Crystal record: KCdP (P4/nmm)

KCdP was derived from KCdSb (P4/nmm) by replacing Sb by P.

How was it computed?
The geometry is from PBEsol (VASP, 450 eV cutoff) under symmetry constraints. Single-point runs followed with the hybrid HSE06 (PySCF) and mBJ (VASP).

Computing times, on virtual CPUs of a shared Intel Xeon server
Method | k-points | One run
PBEsol (VASP) | 6×6×3 | not given
mBJ (VASP) | 6×6×3 | not given
HSE06 (PySCF) | 3×3×2 | 11 min on 1 CPU
One run is the wall time to compute the 6-atom cell from scratch, at fixed geometry with those k-points, plus any analysis of its bands, orbitals and charges, which differs between methods.

The formation energy's elemental references include orthorhombic P. The thermal expansion is from quasi-harmonic theory to first order, for the perfect crystal. Against 85 measured crystals, PBEsol's mean coefficient was typically 8% off in insulators and 12% in metals, mostly too low, and one time in ten a quarter off or more. The phonons were computed in supercells, with k-meshes of their own. Against 17 measured crystals, PBEsol was typically 15% off along one axis, and one time in ten a third off or more. The c axis is each cell's own axis of highest symmetry.

What does the calculation predict?
Property | Method and value
Band gap (eV) | PBEsol gives 0.58, HSE06 gives 1.30, mBJ gives 1.85
Formation energy (eV/atom) | PBEsol gives −0.354
Volume per atom (Å³) | PBEsol gives 25.03
Mean linear thermal expansion coefficient at 300 K (10⁻⁶/K) | PBEsol gives 21.3
Thermal expansion coefficient across the c axis at 300 K (10⁻⁶/K) | PBEsol gives 21.3

In PBEsol the gap is nearly direct; the valence edge is mainly P p; the conduction edge is mainly P s and Cd s.

What is known of its stability?
At 0 K, PBEsol finds no imaginary vibration at the zone centre.

Where are the atoms?
{"space_group": "P4/nmm (No. 129, origin choice 1)", "abc_angstrom": [4.416, 4.416, 7.702], "angles": [90, 90, 90], "sites": [["K", "2c", 0, 0.5, 0.352], ["Cd", "2a", 0, 0, 0], ["P", "2c", 0.5, 0, 0.2035]]}